Relaxed structures: Ga4AlAs5

In Ga4AlAs5, one Al atom in 4 was replaced by Be, Sn or Pb. All runs used one cell of 40 atoms, in which the atoms and the lattice relaxed.

Be substituting for Al in Ga4AlAs5 (I-4), 1 in 4, relaxed in r2SCAN (VASP):
{"group": "I-4", "cell": {"a": 12.616, "c": 11.274}, "sites": [["Al", "2b", 0, 0, 0.5], ["Al", "2c", 0, 0.5, 0.25], ["Al", "2d", 0, 0.5, 0.75], ["As", "8g", 0.0471, 0.8595, 0.1166], ["As", "8g", 0.0491, 0.3496, 0.8756], ["As", "8g", 0.05, 0.8502, 0.6261], ["As", "8g", 0.0511, 0.3493, 0.3743], ["As", "8g", 0.2491, 0.7504, 0.3738], ["Be", "2a", 0, 0, 0], ["Ga", "8g", 0.0971, 0.1987, 0.2464], ["Ga", "8g", 0.0996, 0.6999, 0.5002], ["Ga", "8g", 0.1002, 0.1968, 0.7536], ["Ga", "8g", 0.1005, 0.7038, 0.0022]]}

Be substituting for Al in Ga4AlAs5 (I-4), 1 in 4, relaxed in PBEsol (GPAW):
{"group": "I-4", "cell": {"a": 12.655, "c": 11.31}, "sites": [["Al", "2b", 0, 0, 0.5], ["Al", "2c", 0, 0.5, 0.25], ["Al", "2d", 0, 0.5, 0.75], ["As", "8g", 0.0467, 0.8607, 0.1154], ["As", "8g", 0.0489, 0.3497, 0.8755], ["As", "8g", 0.05, 0.8503, 0.6261], ["As", "8g", 0.0513, 0.3494, 0.3739], ["As", "8g", 0.249, 0.7505, 0.3737], ["Be", "2a", 0, 0, 0], ["Ga", "8g", 0.0969, 0.1985, 0.246], ["Ga", "8g", 0.0993, 0.6997, 0.5001], ["Ga", "8g", 0.1003, 0.1964, 0.7539], ["Ga", "8g", 0.1005, 0.7039, 0.0024]]}

Sn substituting for Al in Ga4AlAs5 (I-4), 1 in 4, relaxed in r2SCAN (VASP):
{"group": "I-4", "cell": {"a": 12.767, "c": 11.423}, "sites": [["Al", "2b", 0, 0, 0.5], ["Al", "2c", 0, 0.5, 0.25], ["Al", "2d", 0, 0.5, 0.75], ["As", "8g", 0.0488, 0.3508, 0.3756], ["As", "8g", 0.0499, 0.8503, 0.6241], ["As", "8g", 0.0508, 0.3506, 0.8745], ["As", "8g", 0.0528, 0.841, 0.1331], ["As", "8g", 0.2492, 0.7504, 0.8759], ["Ga", "8g", 0.0996, 0.203, 0.7471], ["Ga", "8g", 0.0999, 0.697, 0.9982], ["Ga", "8g", 0.1005, 0.7004, 0.5], ["Ga", "8g", 0.1027, 0.2013, 0.2534], ["Sn", "2a", 0, 0, 0]]}

Sn substituting for Al in Ga4AlAs5 (I-4), 1 in 4, relaxed in PBEsol (GPAW):
{"group": "I-4", "cell": {"a": 12.806, "c": 11.457}, "sites": [["Al", "2b", 0, 0, 0.5], ["Al", "2c", 0, 0.5, 0.25], ["Al", "2d", 0, 0.5, 0.75], ["As", "8g", 0.0489, 0.3508, 0.3751], ["As", "8g", 0.0498, 0.8504, 0.624], ["As", "8g", 0.0508, 0.3509, 0.8744], ["As", "8g", 0.0526, 0.8415, 0.1326], ["As", "8g", 0.2494, 0.7502, 0.8758], ["Ga", "8g", 0.0993, 0.203, 0.7473], ["Ga", "8g", 0.0998, 0.6969, 0.9981], ["Ga", "8g", 0.1003, 0.7004, 0.5], ["Ga", "8g", 0.1029, 0.2011, 0.2532], ["Sn", "2a", 0, 0, 0]]}

Pb substituting for Al in Ga4AlAs5 (I-4), 1 in 4, relaxed in r2SCAN (VASP):
{"group": "I-4", "cell": {"a": 12.769, "c": 11.442}, "sites": [["Al", "2b", 0, 0, 0.5], ["Al", "2c", 0, 0.5, 0.25], ["Al", "2d", 0, 0.5, 0.75], ["As", "8g", 0.0477, 0.3513, 0.3772], ["As", "8g", 0.0499, 0.8503, 0.6242], ["As", "8g", 0.0514, 0.35, 0.8736], ["As", "8g", 0.0547, 0.8351, 0.1395], ["As", "8g", 0.2468, 0.7513, 0.8772], ["Ga", "8g", 0.0982, 0.6963, 0.9995], ["Ga", "8g", 0.1014, 0.2036, 0.7451], ["Ga", "8g", 0.1019, 0.7007, 0.5004], ["Ga", "8g", 0.1022, 0.2024, 0.2549], ["Pb", "2a", 0, 0, 0]]}

Pb substituting for Al in Ga4AlAs5 (I-4), 1 in 4, relaxed in PBEsol (GPAW):
{"group": "I-4", "cell": {"a": 12.818, "c": 11.474}, "sites": [["Al", "2b", 0, 0, 0.5], ["Al", "2c", 0, 0.5, 0.25], ["Al", "2d", 0, 0.5, 0.75], ["As", "8g", 0.048, 0.3512, 0.3762], ["As", "8g", 0.0497, 0.8505, 0.6239], ["As", "8g", 0.0513, 0.3506, 0.8739], ["As", "8g", 0.054, 0.8369, 0.1372], ["As", "8g", 0.2479, 0.7509, 0.877], ["Ga", "8g", 0.0987, 0.6962, 0.9987], ["Ga", "8g", 0.1005, 0.2036, 0.7457], ["Ga", "8g", 0.1011, 0.7007, 0.5002], ["Ga", "8g", 0.1028, 0.2019, 0.2544], ["Pb", "2a", 0, 0, 0]]}

Pb substituting for Al in Ga4AlAs5 (I-4), 1 in 4, relaxed in LDA (CP2K):
{"group": "I-4", "cell": {"a": 12.664, "c": 11.339}, "sites": [["Al", "2b", 0, 0, 0.5], ["Al", "2c", 0, 0.5, 0.25], ["Al", "2d", 0, 0.5, 0.75], ["As", "8g", 0.0484, 0.3509, 0.3762], ["As", "8g", 0.0498, 0.8502, 0.6242], ["As", "8g", 0.0512, 0.3505, 0.8742], ["As", "8g", 0.0537, 0.8378, 0.1364], ["As", "8g", 0.2483, 0.7507, 0.8765], ["Ga", "8g", 0.0991, 0.6967, 0.9986], ["Ga", "8g", 0.1002, 0.2034, 0.7462], ["Ga", "8g", 0.1011, 0.7006, 0.5001], ["Ga", "8g", 0.1027, 0.2018, 0.2541], ["Pb", "2a", 0, 0, 0]]}
